Crystal record: YTiCo11 (Imm2)

The starting structure is Materials Project mp-1215991.

VASP relaxed the atoms and the lattice in PBE, with PBE PAW potentials (Ti_pv, Co, Y_sv), a 520 eV cutoff, Gaussian smearing of 0.1 eV and 6×6×6 k-points along the computed cell's own vectors. The spins are collinear and spin–orbit coupling is left out, so no moment has an orbital part. An atom's moment is the part within a sphere round it, so the atoms' moments needn't add up to the cell's. In a test, such moments on V to Ni lay typically 0.2 to 0.4 μB from measured ordered moments. In a test, a search of spin orders like the one below ended with antiparallel spins for three in four known antiferromagnets, and with parallel ones for seven in eight ferromagnets.

Computing times, on virtual CPUs of a shared server
Method | k-points | Work | Runs | Total CPU time
PBE (VASP) | 6×6×6 | 1 cell of 13 atoms, relaxed | 5 | 53 h
A total includes any relaxation, mostly from another method's geometry, and further runs for band edges, spin states, other properties or references, whose cells and meshes can differ.

The PBE formation energy is against the pure elements, each relaxed by the same method, and has no fitted corrections. In a test on known compounds, such values lay typically 0.05 eV per atom from measured enthalpies, and over 0.18 in one case of ten. It doesn't show whether the crystal is stable against other compounds.

The crystal is orthorhombic, Imm2 (No. 44), with a = 4.670 Å, b = 8.336 Å, c = 8.317 Å. These and the sites are of the conventional cell, and the computed one has 13 atoms.

Element | Site | Position | Spin moment in PBE (μB)
Ti | 2a | 0, 0, 0.3701 | −0.61
Co | 2b | 0, 1/2, 0.2723 | 1.48
Co | 2b | 1/2, 0, 0.2217 | 1.30
Co | 4d | 0, 0.2815, 0.5007 | 1.50
Co | 8e | 0.2520, 0.2527, 0.2477 | 1.47
Co | 2a | 0, 0, 0.6471 | 1.34
Co | 4d | 0, 0.3584, 0.0016 | 1.64
Y | 2a | 0, 0, 0.9933 | −0.30

Net spin moment of the 13-atom cell: PBE gives 14.98 μB
Formation energy: PBE gives −0.136 eV/atom
Volume: PBE gives 12.45 Å³ per atom

In PBE the state given has antiparallel spins that don't cancel, and no gap or one of under 0.1 eV. Its spins started with sizes of 2.5 μB on Co. The crystal was first relaxed from a start with parallel spins, and two other patterns of signs were then tried at that geometry. The first state is the one given. The nearest other had antiparallel spins that cancel, and lay 122 meV per atom of Co above it. An order that wasn't tried may lie lower. The relaxation kept the symmetry of the atoms and their starting spins. Any distortions of under 0.02 Å were then averaged out.

The measured saturation moment per atom is 1.092 μB (quoted by Ke et al., 2016; on samples of about this composition whose sites are disordered; it includes the orbital moment), while PBE gives 1.15 μB.